Sc6Zn5Sn (Cmmm)

The starting structure is a calculated one from the Alexandria database (agm006088409).

r2SCAN: meta-GGA DFT (our DFT code), gave the structure
HSE06: hybrid DFT (our DFT code), at the r2SCAN geometry
PBEsol: plane-wave DFT (our DFT code), relaxed for itself
PET-MAD-S 1.6: machine-learned potential, relaxed for itself

Computing times, on virtual CPUs of a shared AMD EPYC server
Method | k-points | One run
r2SCAN (our DFT code) | 7×7×5 | 98 s on 1 CPU
r2SCAN (VASP) | 7×7×5 | not given
PBEsol (our DFT code) | 7×7×5 | 68 s on 1 CPU
mBEEF (VASP) | 7×7×5 | not given
r2SCAN+rVV10 (our DFT code) | 7×7×5 | 56 s on 1 CPU
HSE06 (our DFT code) | 7×7×5 | 2.1 min on 12 CPUs
HSEsol (our DFT code) | 7×7×5 | 72 s on 12 CPUs
PET-MAD-S 1.6 | n/a | under 1 s on 1 CPU
One run is the wall time to compute the 12-atom cell from scratch, at fixed geometry with those k-points, plus any analysis of its bands, orbitals and charges, which differs between methods.

HSE06 tends to make a metal's bands too wide and its moments too large, so a GGA is often nearer to measurement. The density of states is a broadened average over interpolated bands, and can be 20% or more from the value at the Fermi level itself.

Property | r2SCAN | HSE06 | PBEsol | PET-MAD-S 1.6
Formation energy (eV/atom) | −0.468 | n/a | −0.443 | −0.472
Volume per atom (Å³) | 19.14 | n/a | 18.61 | 19.23
Bulk modulus (GPa) | n/a | n/a | 82 | 73
Density of states within 0.4 eV of E_F (states/eV per atom) | 0.65 | 0.49 | 0.75 | n/a
Shear modulus (GPa) | n/a | n/a | 41 | 37
Debye temperature from elasticity (K) | n/a | n/a | 350 | 332
Highest phonon at Γ (cm⁻¹) | n/a | n/a | 254 | 244

It has no band gap in r2SCAN, and the states at the Fermi level are mainly Sc d. It has none in HSE06 or HSEsol either.

At 0 K, PBEsol finds no imaginary vibration at the zone centre.

Orthorhombic, Cmmm (No. 65), with a = 4.764 Å, b = 14.326 Å, c = 6.731 Å
Sc 4k (0, 0, 0.239), 8n (0, 0.3288, 0.242)
Zn 2b (0, 1/2, 0), 4i (0, 0.1643, 0), 4j (0, 0.1733, 1/2)
Sn 2c (0, 1/2, 1/2)